Monoclinic Ir2CoNiSi4 from first principles

The starting structure is that of NiSi (Pnma), with 1/2 of the Ni replaced by Ir and 1/4 of the Ni replaced by Co in one ordered arrangement.

The geometry is from PBE (VASP, 450 eV cutoff) under symmetry constraints. Values from the machine-learned potential MACE-MPA-0 follow a separate relaxation.

Computing times, on virtual CPUs of a shared server
Method | k-points | One run
PBE (VASP) | 8×12×7 | 4.8 min on 2 CPUs
r2SCAN (VASP) | 8×12×7 | 6.2 min on 8 CPUs
MACE-MPA-0 | n/a | under 1 s on 1 CPU
One run is the wall time to compute the 8-atom cell from scratch, at fixed geometry with those k-points, plus any analysis of its bands, orbitals and charges, which differs between methods.

The density of states is a broadened average over interpolated bands, and can be 20% or more from the value at the Fermi level itself. The orbitals' densities at the program's own Fermi level add up to more than the PBE density of states. Two such values in three are over 10% too low, and some by half. The properties listed below are for a state with no moment on Co or Ni. The k-mesh alone can make changes of about 3% in the density of states, so its trend here is hardly resolved.

Monoclinic, Pm (No. 6), with a = 5.339 Å, b = 3.316 Å, c = 6.056 Å, β = 90.2°
Si 1b (0.816, 1/2, 0.429), 1a (0.193, 0, 0.577), 1b (0.323, 1/2, 0.064), 1a (0.672, 0, 0.921)
Co 1b (0.497, 1/2, 0.703)
Ni 1a (0.002, 0, 0.201)
Ir 1a (0.504, 0, 0.303), 1b (0.994, 1/2, 0.801)

Property | Method and value
Formation energy (eV/atom) | PBE gives −0.617, MACE-MPA-0 gives −0.615
Volume per atom (Å³) | PBE gives 13.40, MACE-MPA-0 gives 13.35
Bulk modulus (GPa) | MACE-MPA-0 gives 190
Density of states at E_F (states/eV per atom) | PBE gives 0.25

It has no band gap in PBE.

At 0 K, MACE-MPA-0 finds no imaginary vibration in a supercell of 32 atoms.